Relaxed structures: ZrTiO4

One point defect at a time was put into ZrTiO4: O vacancy (site 3 of 4); Ti vacancy; O interstitial. The perfect cell has 24 atoms. Its lattice was held, and the atoms relaxed.

ZrTiO4 (Pc), relaxed in r2SCAN (VASP):
{"group": "Pc", "cell": {"a": 4.976, "b": 4.959, "c": 5.371, "beta": 96.09}, "sites": [["O", "2a", 0.0493, 0.4559, 0.3915], ["O", "2a", 0.4325, 0.06, 0.4029], ["O", "2a", 0.556, 0.4513, 0.0501], ["O", "2a", 0.9189, 0.0432, 0.6356], ["Ti", "2a", 0.7551, 0.2242, 0.3042], ["Zr", "2a", 0.2883, 0.2817, 0.7158]]}

ZrTiO4 (Pc), relaxed in LDA (VASP):
{"group": "Pc", "cell": {"a": 4.916, "b": 4.92, "c": 5.295, "beta": 96.44}, "sites": [["O", "2a", 0.0801, 0.0455, 0.363], ["O", "2a", 0.4432, 0.4508, 0.9538], ["O", "2a", 0.5685, 0.061, 0.5949], ["O", "2a", 0.9523, 0.4561, 0.6084], ["Ti", "2a", 0.2458, 0.2228, 0.6962], ["Zr", "2a", 0.7101, 0.283, 0.2836]]}

A neutral O vacancy (site 3 of 4) in ZrTiO4 (Pc), 24-atom cell, relaxed in r2SCAN (VASP):
23
Lattice="-4.2642 0 -5.4548 4.974 4.9595 0.1304 4.974 -4.9595 0.1304" pbc="T T T"
O -1.527 -0.302 -4.861
O 3.485 -0.29 -4.753
O 0.406 2.69 -4.782
O 0.434 -2.259 -4.697
Ti 1.837 -1.061 -4.184
Ti 1.775 3.854 -4.249
Zr -0.944 1.409 -3.892
Zr 4.087 1.403 -3.72
O 0.784 0.233 -3.341
O 5.808 0.182 -3.211
O 2.608 2.692 -2.872
O 3.029 0.149 -2.181
O 3.1 -4.638 -2.1
O 4.967 -2.666 -1.985
O 5.035 2.274 -1.967
Ti 1.385 1.109 -1.638
Ti 6.427 1.105 -1.43
Zr 3.691 3.563 -1.072
Zr 3.756 -1.371 -0.987
O 0.467 -0.177 -0.688
O 5.482 -0.215 -0.537
O 2.262 2.222 -0.217
O 7.26 2.248 -0.112

A neutral O vacancy (site 3 of 4) in ZrTiO4 (Pc), 24-atom cell, relaxed in LDA (VASP):
23
Lattice="-4.1985 0 -5.3612 4.9147 4.9197 0.1146 4.9147 -4.9197 0.1146" pbc="T T T"
O -1.499 -0.287 -4.814
O 3.464 -0.265 -4.743
O 0.42 2.675 -4.704
O 0.466 -2.218 -4.596
Ti 1.774 3.831 -4.183
Ti 1.854 -1.001 -4.095
Zr -0.932 1.411 -3.837
Zr 4.066 1.402 -3.681
O 0.745 0.247 -3.297
O 5.74 0.174 -3.163
O 2.592 2.66 -2.823
O 2.953 0.071 -2.251
O 3.074 -4.602 -2.103
O 4.923 -2.64 -1.961
O 4.989 2.231 -1.931
Ti 1.371 1.092 -1.62
Ti 6.369 1.072 -1.399
Zr 3.651 3.524 -1.075
Zr 3.713 -1.365 -0.979
O 0.454 -0.182 -0.677
O 5.398 -0.209 -0.517
O 2.235 2.203 -0.212
O 7.183 2.234 -0.109

A neutral O interstitial in ZrTiO4 (Pc), 24-atom cell, relaxed in r2SCAN (VASP):
25
Lattice="-4.2642 0 -5.4548 4.974 4.9595 0.1304 4.974 -4.9595 0.1304" pbc="T T T"
O -1.586 -0.292 -4.936
O 0.359 2.469 -4.871
O 0.335 -2.22 -4.764
O 3.423 -0.292 -4.737
Ti 1.738 3.688 -4.351
Ti 1.759 -1.126 -4.216
Zr -0.986 1.324 -3.842
Zr 3.974 1.434 -3.75
O 5.927 0.513 -3.371
O 0.779 0.132 -3.304
O 5.39 -0.786 -2.93
O 2.584 2.703 -2.904
O 2.602 -2.235 -2.85
O 3.051 0.328 -2.078
O 4.962 2.269 -1.999
O 4.934 -2.862 -1.894
O 7.963 0.262 -1.917
Ti 1.364 0.997 -1.51
Ti 6.389 1.197 -1.382
Zr 3.792 -1.333 -1.107
Zr 3.584 3.5 -1.067
O 0.373 -0.316 -0.677
O 5.431 -0.121 -0.489
O 2.133 2.24 -0.195
O 7.191 2.308 -0.064

A neutral O interstitial in ZrTiO4 (Pc), 24-atom cell, relaxed in LDA (VASP):
25
Lattice="-4.1985 0 -5.3612 4.9147 4.9197 0.1146 4.9147 -4.9197 0.1146" pbc="T T T"
O -1.542 -0.316 -4.859
O 0.312 -2.2 -4.663
O 3.408 -0.329 -4.691
O 0.337 2.552 -4.722
Ti 1.764 3.674 -4.288
Ti 1.713 -1.098 -4.152
Zr -0.999 1.342 -3.776
Zr 3.922 1.374 -3.713
O 5.982 0.617 -3.545
O 0.745 0.171 -3.263
O 2.555 2.665 -2.85
O 2.559 -2.209 -2.785
O 5.528 -0.526 -2.768
O 2.997 0.296 -2.082
O 3.011 -4.675 -2.048
O 4.889 2.14 -1.953
O 4.903 -2.757 -1.894
Ti 1.343 0.995 -1.521
Ti 6.299 1.049 -1.442
Zr 3.658 -1.364 -1.072
Zr 3.559 3.437 -1.061
O 0.402 -0.362 -0.743
O 5.306 -0.139 -0.414
O 2.108 2.19 -0.179
O 7.056 2.224 -0.075
